Relaxed structures: In2Ga3N5

A uniaxial stress strained In2Ga3N5 along [010]. Positive strain is tensile. The atoms and the rest of the lattice relaxed, so that the only stress is the imposed one.

In2Ga3N5 (C2), -1% uniaxial strain along [010], relaxed in PBEsol (Quantum ESPRESSO) (doubtful):
{"group": "C2", "cell": {"a": 10.452, "b": 4.65, "c": 7.402, "beta": 134.54}, "sites": [["Ga", "2a", 0, 0.1973, 0], ["Ga", "4c", 0.1053, 0.7002, 0.8077], ["In", "4c", 0.2011, 0.1992, 0.6058], ["N", "2b", 0, 0.4932, 0.5], ["N", "4c", 0.0799, 0.9502, 0.2756], ["N", "4c", 0.1912, 0.4301, 0.0783]]}

In2Ga3N5 (C2), -2% uniaxial strain along [010], relaxed in PBEsol (Quantum ESPRESSO) (doubtful):
{"group": "C2", "cell": {"a": 10.493, "b": 4.603, "c": 7.432, "beta": 134.55}, "sites": [["Ga", "2a", 0, 0.1974, 0], ["Ga", "4c", 0.1053, 0.7002, 0.8078], ["In", "4c", 0.201, 0.1991, 0.6057], ["N", "2b", 0, 0.4938, 0.5], ["N", "4c", 0.08, 0.9502, 0.2756], ["N", "4c", 0.1913, 0.4299, 0.0785]]}

In2Ga3N5 (C2), -3% uniaxial strain along [010], relaxed in PBEsol (Quantum ESPRESSO) (doubtful):
{"group": "C2", "cell": {"a": 10.535, "b": 4.556, "c": 7.463, "beta": 134.57}, "sites": [["Ga", "2a", 0, 0.1975, 0], ["Ga", "4c", 0.1052, 0.7002, 0.8078], ["In", "4c", 0.2008, 0.1989, 0.6056], ["N", "2b", 0, 0.4944, 0.5], ["N", "4c", 0.0802, 0.9502, 0.2757], ["N", "4c", 0.1914, 0.4297, 0.0786]]}

In2Ga3N5 (C2), -3% uniaxial strain along [010], other dimensions held, relaxed in PBEsol (Quantum ESPRESSO) (doubtful):
{"group": "C2", "cell": {"a": 10.408, "b": 4.556, "c": 7.372, "beta": 134.5}, "sites": [["Ga", "2a", 0, 0.1978, 0], ["Ga", "4c", 0.1053, 0.7002, 0.8079], ["In", "4c", 0.2009, 0.1988, 0.6058], ["N", "2b", 0, 0.4945, 0.5], ["N", "4c", 0.08, 0.9503, 0.2756], ["N", "4c", 0.1912, 0.4296, 0.0782]]}
